Trigonal Al5InP2As4 from first principles

Al5InP2As4 was built from Al5BP2As4 (P3m1; itself made from AlAs by substitution) by replacing B by In.

Structure relaxed by r2SCAN in the program VASP. Relaxed separately: the hybrid HSE06 (VASP) and PBEsol (VASP).

Computing times, on virtual CPUs of a shared AMD EPYC server
Method | k-points | One run
r2SCAN (VASP) | 7×7×1 | not given
r2SCAN (GPAW) | 7×7×1 | 4.1 min on 2 CPUs
PBEsol (VASP) | 7×7×1 | not given
TASK (GPAW) | 7×7×1 | 2.5 min on 2 CPUs
rSCAN (GPAW) | 7×7×1 | 3.8 min on 4 CPUs
DD-r2SCANH (VASP) | 4×4×1 | not given
HSE06 (VASP) | 4×4×1 | not given
One run is the wall time to compute the 12-atom cell from scratch, at fixed geometry with those k-points, plus any analysis of its bands, orbitals and charges, which differs between methods. One run of DD-r2SCANH (VASP) leaves out the run for its permittivity. Semilocal runs correct the energies, forces and stresses of HSE06 (VASP) for a coarse k-mesh, and a single run's time leaves them out.

The formation energy's elemental references include orthorhombic P. The hardness isn't simulated, but is estimated as 0.151 times the shear modulus, by Teter's empirical rule. In tests on known covalent crystals, that was typically within 20% of the measured hardness, and at times 50% off. It leaves out the hardening of real samples by alloying, dopants and other defects. The HSE06 k-mesh is coarse, which can put its gap about 0.05 eV off.

The crystal is trigonal (P3m1). Its primitive cell in extended XYZ format, in Å:
12
Lattice="4.011 0 0 -2.0055 3.4736 0 0 0 19.7153" pbc="T T T"
In 0 2.316 3.198
Al 0 0 19.643
Al 2.005 1.158 6.708
Al 0 0 9.984
Al 0 2.316 13.083
Al 2.005 1.158 16.362
P 0 2.316 0.644
P 0 2.316 10.711
As 2.005 1.158 4.272
As 0 0 7.525
As 2.005 1.158 13.907
As 0 0 17.184

In has 3 As at 2.55 and 1 P at 2.55 Å.

At 0 K, PBEsol finds no imaginary vibration at the zone centre.

Property | r2SCAN | HSE06 | PBEsol
Band gap (eV) | 1.11 | 1.45 | 0.70
Formation energy (eV/atom) | −0.595 | −0.590 | −0.408
Volume per atom (Å³) | 22.89 | 22.89 | 22.87
Bulk modulus (GPa) | 77 | n/a | 73
Vickers hardness estimate (GPa) | 6.6 | n/a | 5.8
Harmonic-mean electron mass (m_e) | 0.331 | 0.322 | 0.326

In r2SCAN the gap is indirect; the valence edge is mainly As p.